Relaxed structures: VFeBi

In VFeBi, one V atom in 8 was replaced by Ta or W. All runs used one cell of 24 atoms, in which the atoms and the lattice relaxed.

VFeBi (F-43m), relaxed in PBEsol:
{"group": "F-43m", "cell": {"a": 5.857}, "sites": [["Bi", "4b", 0, 0, 0.5], ["Fe", "4c", 0.25, 0.25, 0.25], ["V", "4a", 0, 0, 0]]}

VFeBi (F-43m), relaxed in r2SCAN+rVV10:
{"group": "F-43m", "cell": {"a": 5.871}, "sites": [["Bi", "4b", 0, 0, 0.5], ["Fe", "4c", 0.25, 0.25, 0.25], ["V", "4a", 0, 0, 0]]}

Ta substituting for V in VFeBi (F-43m), 1 in 8, relaxed in PBEsol:
{"group": "F-43m", "cell": {"a": 11.757}, "sites": [["Bi", "4c", 0.25, 0.25, 0.25], ["Bi", "4d", 0.25, 0.25, 0.75], ["Bi", "24f", 0, 0, 0.2523], ["Fe", "16e", 0.1251, 0.1251, 0.3749], ["Fe", "16e", 0.1258, 0.1258, 0.8742], ["Ta", "4a", 0, 0, 0], ["V", "4b", 0, 0, 0.5], ["V", "24g", 0.0001, 0.25, 0.75]]}

Ta substituting for V in VFeBi (F-43m), 1 in 8, relaxed in r2SCAN+rVV10:
{"group": "F-43m", "cell": {"a": 11.784}, "sites": [["Bi", "4c", 0.25, 0.25, 0.25], ["Bi", "4d", 0.25, 0.25, 0.75], ["Bi", "24f", 0, 0, 0.2521], ["Fe", "16e", 0.125, 0.125, 0.375], ["Fe", "16e", 0.1259, 0.1259, 0.8741], ["Ta", "4a", 0, 0, 0], ["V", "4b", 0, 0, 0.5], ["V", "24g", 0.0004, 0.25, 0.75]]}

W substituting for V in VFeBi (F-43m), 1 in 8, spin-polarized, relaxed in PBEsol:
{"group": "F-43m", "cell": {"a": 11.742}, "sites": [["Bi", "4c", 0.25, 0.25, 0.25], ["Bi", "4d", 0.25, 0.25, 0.75], ["Bi", "24f", 0, 0, 0.2527], ["Fe", "16e", 0.1236, 0.1236, 0.8764], ["Fe", "16e", 0.1255, 0.1255, 0.3745], ["V", "4b", 0, 0, 0.5], ["V", "24g", 0.0008, 0.25, 0.25], ["W", "4a", 0, 0, 0]]}

W substituting for V in VFeBi (F-43m), 1 in 8, spin-polarized, relaxed in r2SCAN+rVV10 (doubtful):
{"group": "F-43m", "cell": {"a": 12.095}, "sites": [["Bi", "4c", 0.25, 0.25, 0.25], ["Bi", "4d", 0.25, 0.25, 0.75], ["Bi", "24f", 0, 0, 0.2509], ["Fe", "16e", 0.1229, 0.1229, 0.8771], ["Fe", "16e", 0.1253, 0.1253, 0.3747], ["V", "4b", 0, 0, 0.5], ["V", "24g", 0.0007, 0.25, 0.25], ["W", "4a", 0, 0, 0]]}
